Relaxed structures: GeO2

In GeO2, one Ge atom in 12 (5-fold site) was replaced by V or Nb. All runs used one cell of 36 atoms, in which the atoms and the lattice relaxed.

V substituting for Ge (5-fold site) in GeO2 (C2/m), 1 in 12, spin-polarized, relaxed in PBE:
36
Lattice="1.7958 -3.7371 -6.4107 -3.8949 1.869 -6.3999 5.6909 5.6064 -0.0115" pbc="T T T"
O -0.101 0.011 -10.879
O 1.423 1.856 -10.887
O 3.695 3.744 -10.377
O 1.802 3.74 -8.935
O 1.76 -0.001 -8.847
O 4.001 1.874 -8.364
O -1.727 -0.01 -8.294
Ge 3.589 0 -8.308
O -0.202 1.845 -8.325
Ge -2.132 1.873 -8.34
Ge 3.553 3.734 -8.332
O -0.202 -1.86 -8.243
Ge 0.131 0.009 -7.91
Ge 5.848 1.865 -7.929
V 0.147 3.732 -7.907
O 3.136 -0.014 -6.578
O -2.58 1.945 -6.603
O 3.01 3.683 -6.599
O 0.291 3.722 -6.253
O 0.51 0.073 -6.227
O 6.174 1.821 -6.234
Ge 3.456 0.005 -4.884
Ge -2.241 1.875 -4.916
Ge 3.444 3.723 -4.923
O 3.802 5.604 -4.587
Ge 0.034 -0.004 -4.499
O -0.401 1.881 -4.462
O 3.811 1.861 -4.504
Ge 5.762 1.868 -4.483
O 5.297 3.738 -4.533
Ge 0.014 3.741 -4.373
O 1.848 3.736 -3.964
O 1.848 -0.007 -3.945
O -0.058 0.002 -2.488
O 2.2 1.874 -1.965
O 3.711 3.752 -1.902

Nb substituting for Ge (5-fold site) in GeO2 (C2/m), 1 in 12, relaxed in PBE:
36
Lattice="1.8241 -3.762 -6.4474 -3.9655 1.8831 -6.4398 5.7938 5.6493 -0.0115" pbc="T T T"
O -0.095 0.022 -10.975
O 1.434 1.89 -10.909
O 3.759 3.785 -10.447
O 1.887 3.784 -8.97
O 1.75 0.032 -8.886
Ge 3.588 0.021 -8.378
Ge -2.238 1.873 -8.4
O -0.257 1.87 -8.352
O 4.087 1.901 -8.449
Ge 3.677 3.762 -8.378
O -0.195 -1.874 -8.277
O -1.745 -0.017 -8.327
Ge 5.934 1.897 -8.003
Nb 0.198 3.763 -8.016
Ge 0.12 -0.007 -7.938
O 3.245 0.08 -6.614
O -2.627 1.946 -6.645
O 3.105 3.66 -6.642
O 0.541 0.107 -6.263
O 6.276 1.751 -6.311
O 0.355 3.784 -6.239
Ge 3.515 0.012 -4.898
Ge -2.275 1.887 -4.947
Ge 3.502 3.75 -4.938
Ge 5.888 1.882 -4.57
O 5.406 3.75 -4.603
O 3.885 5.632 -4.631
Ge 0.029 -0.008 -4.537
O -0.431 1.895 -4.477
O 3.896 1.887 -4.428
Ge 0 3.776 -4.387
O 1.857 3.767 -3.966
O 1.866 -0.013 -3.95
O -0.092 -0.044 -2.509
O 2.165 1.892 -1.974
O 3.73 3.772 -1.946
